Computed properties of InGa5As2N8 (P-42m)

This crystal was derived from InGa5Al2N8 (P-42m; itself made from Ga3AlN4 by substitution) by replacing Al by As.

How was it computed?
We optimised the atoms and lattice with plane-wave PBEsol, keeping the symmetry. For comparison we relaxed it with the machine-learned potential MACE-MPA-0.

Computing times, on virtual CPUs of a shared Intel Xeon (Granite Rapids) server
Method | k-points | One run
PBEsol | 7×7×4 | 2 min on 1 CPU
r2SCAN | 7×7×4 | 2 min on 1 CPU
MACE-MPA-0 | n/a | under 1 s on 1 CPU
One run is the wall time to compute the 16-atom cell from scratch, at fixed geometry with those k-points, plus any analysis of its bands, orbitals and charges, which differs between methods.

A machine-learned potential finds that this structure, once disturbed, distorts and gains at least 63 meV per atom. The density of states is a broadened average over interpolated bands, and can be 20% or more from the value at the Fermi level itself.

Where are the atoms?
data_InGa5As2N8
_symmetry_space_group_name_H-M 'P-42m'
_symmetry_Int_Tables_number 111
_cell_length_a 4.65
_cell_length_b 4.65
_cell_length_c 9.469
_cell_angle_alpha 90
_cell_angle_beta 90
_cell_angle_gamma 90
loop_
_atom_site_label
_atom_site_fract_x
_atom_site_fract_y
_atom_site_fract_z
N1 0.2458 0.2458 0.6438
N2 0.2645 0.2645 0.1274
As1 0 0 0
As2 0 0 0.5
Ga1 0 0.5 0.2421
Ga2 0.5 0.5 0
In1 0.5 0.5 0.5

What does the calculation predict?
Property | PBEsol | MACE-MPA-0
Formation energy (eV/atom) | −0.011 | 0.004
Volume per atom (Å³) | 12.80 | 13.44
Density of states within 0.4 eV of E_F (states/eV per atom) | 0.15 | n/a
Highest phonon at Γ (cm⁻¹) | 612 | 521

It has no band gap in PBEsol.

What is known of its stability?
At 0 K, PBEsol finds it unstable, with imaginary vibration at the zone centre (down to 254i cm⁻¹).